Relaxed structures: CuFeSe2

In CuFeSe2, every Fe atom was replaced by Mn, Co, Ni or Ga. Each began in the structure of CuFeSe2, and the atoms and the lattice relaxed within its symmetry.

CuNiSe2 (P3m1), relaxed in PBE (VASP):
{"group": "P3m1", "cell": {"a": 3.72, "c": 6.635}, "sites": [["Cu", "1c", "2/3", "1/3", 0.0115], ["Ni", "1a", 0, 0, 0.5085], ["Se", "1a", 0, 0, 0.8578], ["Se", "1c", "2/3", "1/3", 0.3722]]}

CuGaSe2 (P3m1), relaxed in PBE (VASP):
{"group": "P3m1", "cell": {"a": 4.027, "c": 6.566}, "sites": [["Cu", "1c", "2/3", "1/3", 0.9764], ["Ga", "1a", 0, 0, 0.5255], ["Se", "1a", 0, 0, 0.8885], ["Se", "1c", "2/3", "1/3", 0.3597]]}
